Computed properties of CdMgZn2S4 (P-42m)

CdMgZn2S4 was modelled from CdZn3Se4 (P-43m) by replacing 33.3% of the Zn by Mg in an ordered pattern, then replacing Se by S.

How was it computed?
Structure relaxed by PBE in the program VASP. Also run on that structure: the hybrid PBE0 (VASP). Relaxed separately: the machine-learned potential PET-MAD-S 1.6.

Computing times, on virtual CPUs of a shared server
Method | k-points | One run
PBE (VASP) | 4×4×4 | 52 s on 1 CPU
PBE0 (VASP) | 3×3×2 | 8.6 min on 1 CPU
PET-MAD-S 1.6 | n/a | under 1 s on 1 CPU
One run is the wall time to compute the 8-atom cell from scratch, at fixed geometry with those k-points, plus any analysis of its bands, orbitals and charges, which differs between methods.

The formation energy's elemental references include the S8 molecule.

Where are the atoms?
{"space_group": "P-42m (No. 111)", "abc_angstrom": [5.602, 5.602, 5.678], "angles": [90, 90, 90], "sites": [["Mg", "1d", 0.5, 0.5, 0], ["Zn", "2f", 0, 0.5, 0.5], ["S", "4n", 0.2568, 0.2568, 0.2686], ["Cd", "1a", 0, 0, 0]]}

Mg has 4 S at 2.46 Å; Zn has 4 S at 2.38 Å; Cd has 4 S at 2.54 Å.

What does the calculation predict?
Property | Method and value
Band gap (eV) | PBE gives 1.97, PBE0 gives 3.78
Formation energy (eV/atom) | PBE gives −0.901, PET-MAD-S 1.6 gives −1.123
Volume per atom (Å³) | PBE gives 22.27, PET-MAD-S 1.6 gives 21.68
Bulk modulus (GPa) | PET-MAD-S 1.6 gives 67
Harmonic-mean electron mass (m_e) | PBE gives 0.184
Harmonic-mean hole mass (m_e) | PBE gives 0.44

In PBE the gap is direct; the valence edge is mainly S p; the conduction edge is mainly S s and Zn s.

What is known of its stability?
At 0 K, PET-MAD-S 1.6 finds no imaginary vibration in a supercell of 64 atoms.